Crystal record: CdMnTe2 (Pmn21)

The starting structure is that of CdTe (P6_3mc), with 1/2 of the Cd replaced by Mn in one ordered arrangement.

Structure relaxed by PBE in the program GPAW. Also run on that structure: PBE+U (VASP; U = 3.9 eV on Mn d). Relaxed separately: the machine-learned potential PET-OMat-S.

Computing times, on virtual CPUs of a shared server
Method | k-points | One run
PBE (GPAW) | 6×3×4 | 85 s on 8 CPUs
PBE+U (VASP) | 6×3×4 | not given
PET-OMat-S | n/a | under 1 s on 1 CPU
One run is the wall time to compute the 8-atom cell from scratch, at fixed geometry with those k-points, plus any analysis of its bands, orbitals and charges, which differs between methods.

Spin-orbit coupling is left out of the properties listed below, though the crystal holds Te. The formation energy's elemental references include antiferromagnetic fcc Mn. Bulk CdMnTe2 was computed with parallel spins. At its relaxed geometry under PBE, one antiparallel start ends about 75 meV per magnetic atom lower, so the moment, gap and stability given are not the ground state's.

Property | Method and value
Band gap (eV) | PBE gives 0.39, PBE+U gives 0.87
Formation energy (eV/atom) | PBE gives −0.253, PET-OMat-S gives −0.286
Spin moment per atom (μB) | PBE gives 1.25, PBE+U gives 1.25
Volume per atom (Å³) | PBE gives 33.76, PET-OMat-S gives 34.11
Bulk modulus (GPa) | PET-OMat-S gives 37
Harmonic-mean electron mass (m_e) | PBE gives 1.075
Harmonic-mean hole mass (m_e) | PBE gives 0.19

In PBE the valence edge is mainly Te p and Mn d; the conduction edge is mainly Mn d.

A sample of this composition has been made, with a cell that fits F-43m (Soares, 2023).

At 0 K, PBE finds no imaginary vibration at the zone centre.

{"space_group": "Pmn21 (No. 31)", "abc_angstrom": [4.585, 7.867, 7.487], "angles": [90, 90, 90], "sites": [["Mn", "2a", 0, 0.4211, 0.4999], ["Cd", "2a", 0, 0.0885, 0.9998], ["Te", "2a", 0, 0.0941, 0.6186], ["Te", "2a", 0, 0.4294, 0.1316]]}

Mn has 4 Te at 2.72 to 2.76 Å; Cd has 4 Te at 2.85 to 2.86 Å.